Computed properties of Mg2ClBr3 (P2/m)

The starting structure is that of MgBr2 (P-3m1), with 1/4 of the Br replaced by Cl in one ordered arrangement.

Structure relaxed by PBE+D3(BJ) in the program VASP. Also run on that structure: the hybrid HSE06@PBE (GPAW). Relaxed separately: the machine-learned potential SevenNet-0+D3(BJ).

Computing times, on virtual CPUs of a shared server
Method | k-points | One run
PBE+D3(BJ) (VASP) | 3×7×3 | not given
HSE06@PBE (GPAW) | 2×4×2 | 2.8 min on 4 CPUs
SevenNet-0+D3(BJ) | n/a | under 1 s on 1 CPU
One run is the wall time to compute the 12-atom cell from scratch, at fixed geometry with those k-points, plus any analysis of its bands, orbitals and charges, which differs between methods.

The formation energy's elemental references include the Br2 molecule.

Property | Method and value
Band gap (eV) | PBE+D3(BJ) gives 4.60, HSE06@PBE gives 5.79
Formation energy (eV/atom) | PBE+D3(BJ) gives −1.795, SevenNet-0+D3(BJ) gives −1.827
Volume per atom (Å³) | PBE+D3(BJ) gives 25.41, SevenNet-0+D3(BJ) gives 25.81
Mean static permittivity | PBE+D3(BJ) gives 6.0
Bulk modulus (GPa) | PBE+D3(BJ) gives 20, SevenNet-0+D3(BJ) gives 17
Harmonic-mean electron mass (m_e) | PBE+D3(BJ) gives 0.307

In PBE+D3(BJ) the gap is nearly direct; the valence edge is mainly Br p.

At 0 K, PBE+D3(BJ) finds no imaginary vibration at the zone centre.

data_Mg2ClBr3
_symmetry_space_group_name_H-M 'P2/m'
_symmetry_Int_Tables_number 10
_cell_length_a 8.942
_cell_length_b 3.768
_cell_length_c 9.061
_cell_angle_alpha 90
_cell_angle_beta 92.64
_cell_angle_gamma 90
loop_
_atom_site_label
_atom_site_fract_x
_atom_site_fract_y
_atom_site_fract_z
Mg1 0 0 0
Mg2 0.7455 0.5 0.2529
Mg3 0.5 0 0.5
Cl1 0.5579 0 0.2295
Br1 0.044 0 0.7123
Br2 0.2946 0.5 0.4571
Br3 0.2112 0.5 0.0347